Relaxed structures: C2H6Zn

In C2H6Zn, every C atom was replaced by Ge or Pb. Each began in the structure of C2H6Zn, and the atoms and the lattice relaxed within its symmetry.

C2H6Zn (P21/c), relaxed in r2SCAN+rVV10 (our DFT code):
{"group": "P2_1/c", "cell": {"a": 3.826, "b": 6.656, "c": 7.411, "beta": 118.7}, "sites": [["C", "4e", 0.2906, 0.6976, 0.7094], ["H", "4e", 0.1422, 0.6561, 0.1682], ["H", "4e", 0.3238, 0.651, 0.8583], ["H", "4e", 0.4108, 0.2151, 0.7739], ["Zn", "2a", 0, 0, 0]]}

C2H6Zn (P21/c), relaxed in optB88-vdW (CP2K):
{"group": "P2_1/c", "cell": {"a": 3.94, "b": 6.838, "c": 7.554, "beta": 118.86}, "sites": [["C", "4e", 0.2941, 0.694, 0.7084], ["H", "4e", 0.1492, 0.6624, 0.1678], ["H", "4e", 0.328, 0.6481, 0.8559], ["H", "4e", 0.4148, 0.2099, 0.7766], ["Zn", "2a", 0, 0, 0]]}

Ge2H6Zn (P21/c), unstable to distortion according to a learned potential, relaxed in r2SCAN+rVV10 (our DFT code):
{"group": "P2_1/c", "cell": {"a": 4.503, "b": 7.535, "c": 8.066, "beta": 120.06}, "sites": [["Ge", "4e", 0.3025, 0.6998, 0.7607], ["H", "4e", 0.1357, 0.615, 0.2307], ["H", "4e", 0.3263, 0.243, 0.6906], ["H", "4e", 0.3434, 0.6347, 0.9511], ["Zn", "2a", 0, 0, 0]]}

Ge2H6Zn (P21/c), unstable to distortion according to a learned potential, relaxed in optB88-vdW (CP2K):
{"group": "P2_1/c", "cell": {"a": 4.605, "b": 7.718, "c": 8.335, "beta": 120.05}, "sites": [["Ge", "4e", 0.3048, 0.6992, 0.7542], ["H", "4e", 0.1416, 0.6185, 0.2238], ["H", "4e", 0.3312, 0.2384, 0.7032], ["H", "4e", 0.3487, 0.6349, 0.9405], ["Zn", "2a", 0, 0, 0]]}

Pb2H6Zn (P21/c), unstable to distortion according to a learned potential, relaxed in rVV10 (our DFT code):
{"group": "P2_1/c", "cell": {"a": 4.559, "b": 7.43, "c": 8.13, "beta": 96.99}, "sites": [["H", "4e", 0.2337, 0.2293, 0.0891], ["H", "4e", 0.2426, 0.5511, 0.3861], ["H", "4e", 0.3471, 0.6037, 0.0758], ["Pb", "4e", 0.4055, 0.6396, 0.8329], ["Zn", "2a", 0, 0, 0]]}

Pb2H6Zn (P21/c), unstable to distortion according to a learned potential, relaxed in optB88-vdW (CP2K):
{"group": "P2_1/c", "cell": {"a": 4.648, "b": 7.582, "c": 8.389, "beta": 98.14}, "sites": [["H", "4e", 0.2346, 0.5567, 0.3919], ["H", "4e", 0.2454, 0.2312, 0.0831], ["H", "4e", 0.3508, 0.6015, 0.074], ["Pb", "4e", 0.3988, 0.6419, 0.8403], ["Zn", "2a", 0, 0, 0]]}
